Relaxed structures: AlGaAs2

In AlGaAs2, a fraction x of the Al atoms was replaced by Sc. Every composition used one cell of 12 atoms with 3 of these sites, and the atoms and the lattice relaxed.

ScGaAs2 (P3m1), relaxed in PBEsol:
{"group": "P3m1", "cell": {"a": 4.109, "c": 6.935}, "sites": [["As", "1a", 0, 0, 0.1129], ["As", "1b", "1/3", "2/3", 0.6416], ["Ga", "1b", "1/3", "2/3", 0.9964], ["Sc", "1a", 0, 0, 0.4991]]}
